Computed properties of MnNbBr6 (P-31m)

The starting structure is that of MoBr3 (P6_3/mcm), with Mo replaced by equal parts of Nb and Mn in one ordered arrangement.

The geometry is from rev-vdW-DF2 (VASP, 500 eV cutoff) under symmetry constraints. Single-point runs followed with LDA (Quantum ESPRESSO). Values from r2SCAN+rVV10 (VASP) follow a separate relaxation.

Computing times, on virtual CPUs of a shared server
Method | k-points | One run
rev-vdW-DF2 (VASP) | 7×7×6 | 3.8 min on 8 CPUs
r2SCAN+rVV10 (VASP) | 7×7×6 | 4.8 min on 16 CPUs
One run is the wall time to compute the 8-atom cell from scratch, at fixed geometry with those k-points, plus any analysis of its bands, orbitals and charges, which differs between methods.

The density of states is a broadened average over interpolated bands, and can be 20% or more from the value at the Fermi level itself. The orbitals' densities at the program's own Fermi level add up to more than the rev-vdW-DF2 density of states. Two such values in three are over 10% too low, and some by half. rev-vdW-DF2 often misses the gap of magnetic compounds like this one. The formation energy's elemental references include the Br2 molecule and antiferromagnetic fcc Mn. The spins were started parallel, and another order may lie lower.

Property | rev-vdW-DF2 | r2SCAN+rVV10 | LDA
Formation energy (eV/atom) | −1.075 | n/a | n/a
Density of states within 0.4 eV of E_F (states/eV per atom) | 0.35 | 0.17 | 0.40

At 0 K, local-orbital vdW-DF-C09 in the program SIESTA finds no imaginary vibration at the zone centre.

The crystal is trigonal, P-31m (No. 162), with a = 6.574 Å, c = 6.106 Å. Its sites are Mn 1b (0, 0, 1/2); Br 6k (0, 0.3215, 0.242); Nb 1a (0, 0, 0).